Tetragonal Fe9Ga2Al from first principles

The starting structure is that of Fe3Ga (Fm-3m), with 1/3 of the Ga replaced by Al in one ordered arrangement.

PBE: plane-wave DFT (GPAW), gave the structure
PET-OMat-S: machine-learned potential, relaxed for itself

Computing times, on virtual CPUs of a shared server
Method | k-points | One run
PBE (GPAW) | 8×8×8 | 13 min on 8 CPUs
PET-OMat-S | n/a | under 1 s on 1 CPU
One run is the wall time to compute the 12-atom cell from scratch, at fixed geometry with those k-points, plus any analysis of its bands, orbitals and charges, which differs between methods.

The density of states is a broadened average over interpolated bands, and can be 20% or more from the value at the Fermi level itself. The spins were started parallel, and another order may lie lower.

The crystal is tetragonal (I4/mmm). Its primitive cell in extended XYZ format, in Å:
12
Lattice="0 -4.1653 0 -4.1653 0 0 2.0827 -2.0827 -8.363" pbc="T T T"
Al -2.083 -2.083 0
Fe -2.083 -2.083 -2.781
Fe -2.083 -4.165 -1.39
Fe -2.083 -4.165 -4.182
Fe 0 0 0
Fe -2.083 -4.165 -6.973
Fe 0 -2.083 -1.39
Fe 0 -4.165 -5.582
Fe 0 -2.083 -4.182
Fe 0 -2.083 -6.973
Ga -2.083 -2.083 -5.574
Ga 0 -4.165 -2.789

Property | Method and value
Formation energy (eV/atom) | PBE gives −0.123, PET-OMat-S gives −0.119
Spin moment per atom (μB) | PBE gives 1.58
Volume per atom (Å³) | PBE gives 12.09, PET-OMat-S gives 11.83
Bulk modulus (GPa) | PET-OMat-S gives 114
Density of states within 0.4 eV of E_F (states/eV per atom) | PBE gives 0.91

It has no band gap in PBE, and the states at the Fermi level are mainly Fe d.

At 0 K, PET-OMat-S finds no imaginary vibration in a supercell of 48 atoms.